Relaxed structures: La2CoSn

Biaxial strain was applied to La2CoSn in the (11-20) plane. Positive strain is tensile. The atoms and the rest of the lattice relaxed, so that the only stress is the imposed one.

La2CoSn (R3m), relaxed in optB88-vdW (VASP):
{"group": "R3m", "cell": {"a": 4.626, "c": 16.521}, "sites": [["Co", "3a", 0, 0, 0.5985], ["La", "3a", 0, 0, 0.0202], ["La", "3a", 0, 0, 0.8083], ["Sn", "3a", 0, 0, 0.2449]]}

La2CoSn (R3m), relaxed in vdW-DF3-opt1 (Quantum ESPRESSO):
{"group": "R3m", "cell": {"a": 4.571, "c": 16.294}, "sites": [["Co", "3a", 0, 0, 0.4023], ["La", "3a", 0, 0, 0.1925], ["La", "3a", 0, 0, 0.9789], ["Sn", "3a", 0, 0, 0.7545]]}

La2CoSn (R3m), relaxed in r2SCAN+SOC (our DFT code):
{"group": "R3m", "cell": {"a": 4.617, "c": 16.629}, "sites": [["Co", "3a", 0, 0, 0.5964], ["La", "3a", 0, 0, 0.0194], ["La", "3a", 0, 0, 0.8107], ["Sn", "3a", 0, 0, 0.2454]]}

La2CoSn (R3m), -1.6% biaxial strain in the (11-20) plane, relaxed in r2SCAN (our DFT code):
{"group": "Cm", "cell": {"a": 7.871, "b": 4.685, "c": 6.039, "beta": 115.75}, "sites": [["Co", "2a", 0.101, 0.5, 0.7899], ["La", "2a", 0.0182, 0, 0.0628], ["La", "2a", 0.3047, 0.5, 0.4252], ["Sn", "2a", 0.248, 0, 0.7378]]}

La2CoSn (R3m), -1.6% biaxial strain in the (11-20) plane, relaxed in PBEsol (our DFT code):
{"group": "Cm", "cell": {"a": 7.77, "b": 4.632, "c": 5.83, "beta": 116.38}, "sites": [["Co", "2a", 0.1015, 0.5, 0.7918], ["La", "2a", 0.0221, 0, 0.0731], ["La", "2a", 0.2991, 0.5, 0.4092], ["Sn", "2a", 0.2492, 0, 0.7417]]}

La2CoSn (R3m), -1.6% biaxial strain in the (11-20) plane, relaxed in LDA (CP2K):
{"group": "Cm", "cell": {"a": 7.69, "b": 4.582, "c": 6.01, "beta": 115.25}, "sites": [["Co", "2a", 0.1018, 0.5, 0.792], ["La", "2a", 0.0189, 0, 0.0634], ["La", "2a", 0.3038, 0.5, 0.4239], ["Sn", "2a", 0.2474, 0, 0.7363]]}

La2CoSn (R3m), -0.8% biaxial strain in the (11-20) plane, relaxed in r2SCAN (our DFT code):
{"group": "Cm", "cell": {"a": 7.935, "b": 4.65, "c": 6.088, "beta": 115.75}, "sites": [["Co", "2a", 0.0988, 0.5, 0.7899], ["La", "2a", 0.0189, 0, 0.0609], ["La", "2a", 0.3075, 0.5, 0.4278], ["Sn", "2a", 0.2467, 0, 0.7371]]}

La2CoSn (R3m), -0.8% biaxial strain in the (11-20) plane, relaxed in PBEsol (our DFT code):
{"group": "Cm", "cell": {"a": 7.833, "b": 4.594, "c": 5.877, "beta": 116.38}, "sites": [["Co", "2a", 0.0998, 0.5, 0.793], ["La", "2a", 0.0227, 0, 0.0715], ["La", "2a", 0.3017, 0.5, 0.4109], ["Sn", "2a", 0.2478, 0, 0.7404]]}

La2CoSn (R3m), -0.8% biaxial strain in the (11-20) plane, relaxed in LDA (CP2K):
{"group": "Cm", "cell": {"a": 7.753, "b": 4.546, "c": 6.059, "beta": 115.25}, "sites": [["Co", "2a", 0.0998, 0.5, 0.7928], ["La", "2a", 0.0193, 0, 0.0615], ["La", "2a", 0.3066, 0.5, 0.4258], ["Sn", "2a", 0.2462, 0, 0.7357]]}

La2CoSn (R3m), +0.8% biaxial strain in the (11-20) plane, relaxed in r2SCAN (our DFT code):
{"group": "Cm", "cell": {"a": 8.063, "b": 4.587, "c": 6.186, "beta": 115.75}, "sites": [["Co", "2a", 0.406, 0, 0.2113], ["La", "2a", 0.1869, 0, 0.566], ["La", "2a", 0.4796, 0.5, 0.9432], ["Sn", "2a", 0.2556, 0.5, 0.2639]]}

La2CoSn (R3m), +0.8% biaxial strain in the (11-20) plane, relaxed in PBEsol (our DFT code):
{"group": "Cm", "cell": {"a": 7.96, "b": 4.526, "c": 5.972, "beta": 116.38}, "sites": [["Co", "2a", 0.4041, 0, 0.2059], ["La", "2a", 0.1931, 0, 0.5847], ["La", "2a", 0.4762, 0.5, 0.932], ["Sn", "2a", 0.2548, 0.5, 0.2617]]}

La2CoSn (R3m), +0.8% biaxial strain in the (11-20) plane, relaxed in r2SCAN+SOC (our DFT code):
{"group": "Cm", "cell": {"a": 8.062, "b": 4.588, "c": 6.192, "beta": 115.72}, "sites": [["Co", "2a", 0.094, 0.5, 0.7884], ["La", "2a", 0.0202, 0, 0.0563], ["La", "2a", 0.3134, 0.5, 0.4349], ["Sn", "2a", 0.2444, 0, 0.736]]}

La2CoSn (R3m), +0.8% biaxial strain in the (11-20) plane, relaxed in LDA (CP2K):
{"group": "Cm", "cell": {"a": 7.878, "b": 4.479, "c": 6.156, "beta": 115.25}, "sites": [["Co", "2a", 0.4047, 0, 0.2074], ["La", "2a", 0.1879, 0, 0.5694], ["La", "2a", 0.4795, 0.5, 0.9422], ["Sn", "2a", 0.256, 0.5, 0.2652]]}

La2CoSn (R3m), +1.6% biaxial strain in the (11-20) plane, relaxed in r2SCAN (our DFT code):
{"group": "Cm", "cell": {"a": 8.127, "b": 4.557, "c": 6.235, "beta": 115.75}, "sites": [["Co", "2a", 0.0915, 0.5, 0.7878], ["La", "2a", 0.0212, 0, 0.0548], ["La", "2a", 0.3159, 0.5, 0.4373], ["Sn", "2a", 0.2434, 0, 0.7359]]}

La2CoSn (R3m), +1.6% biaxial strain in the (11-20) plane, relaxed in PBEsol (our DFT code):
{"group": "Cm", "cell": {"a": 8.023, "b": 4.493, "c": 6.019, "beta": 116.38}, "sites": [["Co", "2a", 0.4063, 0, 0.2061], ["La", "2a", 0.1903, 0, 0.5818], ["La", "2a", 0.4755, 0.5, 0.934], ["Sn", "2a", 0.256, 0.5, 0.2624]]}

La2CoSn (R3m), +1.6% biaxial strain in the (11-20) plane, relaxed in optB88-vdW (VASP):
{"group": "Cm", "cell": {"a": 8.14, "b": 4.555, "c": 6.221, "beta": 115.86}, "sites": [["Co", "2a", 0.4065, 0, 0.2057], ["La", "2a", 0.1858, 0, 0.5693], ["La", "2a", 0.4785, 0.5, 0.943], ["Sn", "2a", 0.2574, 0.5, 0.2664]]}

La2CoSn (R3m), +1.6% biaxial strain in the (11-20) plane, relaxed in vdW-DF3-opt1 (Quantum ESPRESSO):
{"group": "Cm", "cell": {"a": 8.045, "b": 4.505, "c": 6.133, "beta": 115.93}, "sites": [["Co", "2a", 0.0931, 0.5, 0.7925], ["La", "2a", 0.0223, 0, 0.0598], ["La", "2a", 0.3131, 0.5, 0.428], ["Sn", "2a", 0.2433, 0, 0.7355]]}

La2CoSn (R3m), +1.6% biaxial strain in the (11-20) plane, relaxed in HSE06 (our DFT code):
{"group": "Cm", "cell": {"a": 8.106, "b": 4.543, "c": 6.586, "beta": 114.22}, "sites": [["Co", "2a", 0.4119, 0, 0.2214], ["La", "2a", 0.1752, 0, 0.5353], ["La", "2a", 0.4844, 0.5, 0.9631], ["Sn", "2a", 0.2566, 0.5, 0.2645]]}

La2CoSn (R3m), +1.6% biaxial strain in the (11-20) plane, relaxed in LDA (CP2K):
{"group": "Cm", "cell": {"a": 7.94, "b": 4.446, "c": 6.205, "beta": 115.25}, "sites": [["Co", "2a", 0.4073, 0, 0.2081], ["La", "2a", 0.185, 0, 0.5667], ["La", "2a", 0.4788, 0.5, 0.944], ["Sn", "2a", 0.257, 0.5, 0.2654]]}

La2CoSn (R3m), +1.6% biaxial strain in the (11-20) plane, other dimensions held, relaxed in r2SCAN (our DFT code):
{"group": "Cm", "cell": {"a": 8.127, "b": 4.618, "c": 6.235, "beta": 115.75}, "sites": [["Co", "2a", 0.0932, 0.5, 0.7869], ["La", "2a", 0.0193, 0, 0.053], ["La", "2a", 0.3153, 0.5, 0.4402], ["Sn", "2a", 0.2441, 0, 0.7357]]}

La2CoSn (R3m), +1.6% biaxial strain in the (11-20) plane, other dimensions held, relaxed in PBEsol (our DFT code):
{"group": "Cm", "cell": {"a": 8.023, "b": 4.559, "c": 6.019, "beta": 116.38}, "sites": [["Co", "2a", 0.0955, 0.5, 0.7933], ["La", "2a", 0.0226, 0, 0.0638], ["La", "2a", 0.3089, 0.5, 0.421], ["Sn", "2a", 0.2448, 0, 0.7375]]}

La2CoSn (R3m), +1.6% biaxial strain in the (11-20) plane, other dimensions held, relaxed in LDA (CP2K):
{"group": "Cm", "cell": {"a": 7.94, "b": 4.512, "c": 6.205, "beta": 115.25}, "sites": [["Co", "2a", 0.0945, 0.5, 0.7906], ["La", "2a", 0.0194, 0, 0.0539], ["La", "2a", 0.3142, 0.5, 0.4364], ["Sn", "2a", 0.2439, 0, 0.7347]]}
